Relaxed structures: Fe3PtNi4

In Fe3PtNi4, a fraction x of the Fe atoms was replaced by Mn. Every composition used one cell of 16 atoms with 6 of these sites, and the atoms and the lattice relaxed.

Fe3PtNi4 (P-1), spin-polarized, relaxed in PBEsol:
{"group": "P-1", "cell": {"a": 3.55, "b": 4.386, "c": 6.697, "alpha": 90.28, "beta": 105.34, "gamma": 113.87}, "sites": [["Fe", "1h", 0.5, 0.5, 0.5], ["Fe", "2i", 0.2427, 0.7444, 0.7409], ["Ni", "2i", 0.1273, 0.875, 0.3796], ["Ni", "2i", 0.3796, 0.6233, 0.1356], ["Pt", "1a", 0, 0, 0]]}

Fe3PtNi4 (started in P-1), spin-polarized, relaxed in r2SCAN:
{"group": "C2/m", "cell": {"a": 8.063, "b": 3.591, "c": 7.251, "beta": 116.77}, "sites": [["Fe", "2c", 0, 0, 0.5], ["Fe", "4i", 0.0031, 0.5, 0.2579], ["Ni", "4i", 0.2438, 0, 0.8658], ["Ni", "4i", 0.2476, 0.5, 0.6216], ["Pt", "2a", 0, 0, 0]]}

MnFe5Pt2Ni8 (P1), spin-polarized, relaxed in r2SCAN:
16
Lattice="-1.825 3.5968 1.8048 1.8248 -3.597 5.4147 5.4617 3.5891 -1.8051" pbc="T T T"
Pt 5.45 3.602 -1.784
Ni 1.841 1.82 0.02
Fe 3.58 3.563 -0.004
Fe 1.868 0.026 1.805
Ni 0.034 1.85 1.826
Ni 3.634 1.773 1.808
Fe 1.844 3.593 1.837
Pt 5.446 3.589 1.784
Ni 3.597 5.348 1.804
Ni 1.841 -1.754 3.589
Fe 3.666 -0.025 3.577
Ni 5.408 1.748 3.609
Ni 1.844 1.811 3.591
Fe 3.622 3.565 3.612
Mn 1.839 0.022 5.415
Ni 3.638 1.767 5.411

Mn2FePtNi4 (P-1), spin-polarized, relaxed in PBEsol:
{"group": "P-1", "cell": {"a": 3.558, "b": 4.392, "c": 6.711, "alpha": 90.14, "beta": 105.36, "gamma": 113.88}, "sites": [["Fe", "1h", 0.5, 0.5, 0.5], ["Mn", "2i", 0.2439, 0.7454, 0.7423], ["Ni", "2i", 0.1272, 0.8747, 0.3797], ["Ni", "2i", 0.379, 0.6228, 0.1351], ["Pt", "1a", 0, 0, 0]]}

Mn2FePtNi4 (P-1), spin-polarized, relaxed in r2SCAN (doubtful):
{"group": "P-1", "cell": {"a": 3.804, "b": 4.332, "c": 6.901, "alpha": 82.48, "beta": 74.0, "gamma": 63.97}, "sites": [["Fe", "1g", 0, 0.5, 0.5], ["Mn", "2i", 0.4964, 0.7647, 0.2426], ["Ni", "2i", 0.2364, 0.3842, 0.1431], ["Ni", "2i", 0.2637, 0.8576, 0.6149], ["Pt", "1a", 0, 0, 0]]}

Mn5FePt2Ni8 (P-1), spin-polarized, relaxed in r2SCAN (doubtful):
{"group": "P-1", "cell": {"a": 4.338, "b": 6.924, "c": 6.934, "alpha": 103.42, "beta": 97.96, "gamma": 96.76}, "sites": [["Fe", "1g", 0, 0.5, 0.5], ["Mn", "1e", 0.5, 0.5, 0], ["Mn", "2i", 0.1061, 0.7539, 0.8819], ["Mn", "2i", 0.3832, 0.2417, 0.6186], ["Ni", "2i", 0.0492, 0.6181, 0.1958], ["Ni", "2i", 0.1779, 0.8584, 0.5639], ["Ni", "2i", 0.3272, 0.131, 0.9375], ["Ni", "2i", 0.4572, 0.3832, 0.3144], ["Pt", "2i", 0.2472, 0.999, 0.2513]]}

Mn3PtNi4 (C2/m), spin-polarized, relaxed in PBEsol:
{"group": "C2/m", "cell": {"a": 7.841, "b": 3.71, "c": 7.48, "beta": 118.94}, "sites": [["Mn", "2c", 0, 0, 0.5], ["Mn", "4i", 0.0056, 0.5, 0.2437], ["Ni", "4i", 0.2394, 0, 0.8628], ["Ni", "4i", 0.2401, 0.5, 0.6179], ["Pt", "2a", 0, 0, 0]]}

Mn3PtNi4 (C2/m), spin-polarized, relaxed in r2SCAN:
{"group": "C2/m", "cell": {"a": 7.748, "b": 3.865, "c": 7.689, "beta": 119.7}, "sites": [["Mn", "2d", 0, 0.5, 0.5], ["Mn", "4i", 0.2355, 0.5, 0.2445], ["Ni", "4i", 0.1168, 0, 0.38], ["Ni", "4i", 0.1293, 0.5, 0.8685], ["Pt", "2a", 0, 0, 0]]}
